Relaxed structures: Cd6SSe5

One point defect at a time was put into Cd6SSe5: Se vacancy (site 2 of 5); Cd vacancy (site 2 of 6); Cd vacancy (site 5 of 6). The perfect cell has 24 atoms. Its lattice was held, and the atoms relaxed.

Cd6SSe5 (Cm), relaxed in PBE (Quantum ESPRESSO):
{"group": "Cm", "cell": {"a": 22.621, "b": 4.355, "c": 7.541, "beta": 109.45}, "sites": [["Cd", "2a", 0.1659, 0.5, 0.9982], ["Cd", "2a", 0.1674, 0, 0.5014], ["Cd", "2a", 0.3353, 0, 0.0109], ["Cd", "2a", 0.3359, 0.5, 0.4939], ["Cd", "2a", 0.4956, 0, 0.4944], ["Cd", "2a", 0.4999, 0.5, 0.0014], ["S", "2a", 0.3745, 0, 0.3754], ["Se", "2a", 0.0406, 0.5, 0.8716], ["Se", "2a", 0.0411, 0, 0.3769], ["Se", "2a", 0.2095, 0, 0.8775], ["Se", "2a", 0.2098, 0.5, 0.3748], ["Se", "2a", 0.3746, 0.5, 0.8736]]}

A neutral Se vacancy (site 2 of 5) in Cd6SSe5 (Cm), 24-atom cell, relaxed in PBE (Quantum ESPRESSO):
23
Lattice="-2.5121 -4.3548 7.1105 2.5121 -4.3548 -7.1105 11.3107 -2.1774 0.0022" pbc="T T T"
Se 6.374 -6.577 -4.501
Se 2.469 -4.349 -4.441
Cd 5.056 -4.389 -3.965
Cd 8.87 -6.476 -3.46
Cd 12.482 -4.331 -3.479
Se 1.155 -6.49 -0.915
Se 5.1 -8.795 -0.834
Se 8.659 -6.259 -0.788
Se 1.544 -2.221 -0.833
Cd 4.379 -2.77 -0.144
Cd 11.248 -6.371 -0.01
Cd 6.943 -4.108 0.006
Cd 0.026 -0.112 -0.047
Cd 7.66 -8.585 0.088
Cd 3.555 -6.892 0.082
S 7.555 -8.67 2.713
Se 3.826 -6.471 2.692
Se -0.038 -4.347 2.677
S 7.472 -4.273 2.675
Cd 9.915 -4.368 3.482
Cd 6.44 -6.476 3.575
Cd 2.47 -4.272 3.615
Se 6.266 -6.507 6.26

A neutral Cd vacancy (site 2 of 6) in Cd6SSe5 (Cm), 24-atom cell, spin-polarized, relaxed in PBE (Quantum ESPRESSO):
23
Lattice="-2.5121 -4.3548 7.1105 2.5121 -4.3548 -7.1105 11.3107 -2.1774 0.0022" pbc="T T T"
Se 6.323 -6.528 -4.467
Se 2.492 -4.363 -4.432
S 10.021 -4.352 -4.449
Cd 8.898 -6.569 -3.566
Cd 5.036 -4.36 -3.505
Se 5.045 -8.713 -0.875
Se 1.242 -6.515 -0.886
Se 8.707 -6.453 -0.887
Se 5.205 -4.368 -0.859
Se 1.256 -2.189 -0.909
Se 8.742 -2.244 -0.876
Cd 7.611 -8.71 0.047
Cd 3.809 -6.468 -0.039
Cd 11.203 -6.516 -0.015
Cd 3.82 -2.256 -0.048
Cd 11.248 -2.185 -0.015
Se 3.816 -6.544 2.655
Se -0.026 -4.344 2.677
S 7.514 -4.349 2.717
Cd 9.942 -8.71 3.504
Cd 2.539 -4.358 3.549
Cd 9.902 -4.353 3.518
Cd 6.393 -6.486 3.555

A neutral Cd vacancy (site 5 of 6) in Cd6SSe5 (Cm), 24-atom cell, spin-polarized, relaxed in PBE (Quantum ESPRESSO):
23
Lattice="-2.5121 -4.3548 7.1105 2.5121 -4.3548 -7.1105 11.3107 -2.1774 0.0022" pbc="T T T"
Se 6.313 -6.534 -4.437
S 10.071 -4.352 -4.431
Se 2.447 -4.275 -4.397
Cd 8.925 -6.473 -3.625
Cd 4.967 -4.361 -3.576
Se 1.242 -2.178 -1.014
Se 5.047 -8.717 -0.879
Se 1.226 -6.534 -0.912
Se 8.806 -6.544 -0.9
Se 5.051 -4.346 -0.87
Cd 3.75 -6.533 -0.006
Cd 3.686 -2.174 -0.016
Cd 7.589 -4.352 0.087
Cd 0.025 -4.299 0.052
Cd 0.027 -0.057 0.056
Cd 7.565 -8.711 0.155
Se 3.798 -6.53 2.681
Se -0.069 -4.439 2.709
S 7.541 -4.355 2.681
Cd 6.407 -6.591 3.487
Cd 10.032 -4.357 3.473
Cd 2.451 -4.349 3.532
Se 6.298 -6.519 6.212
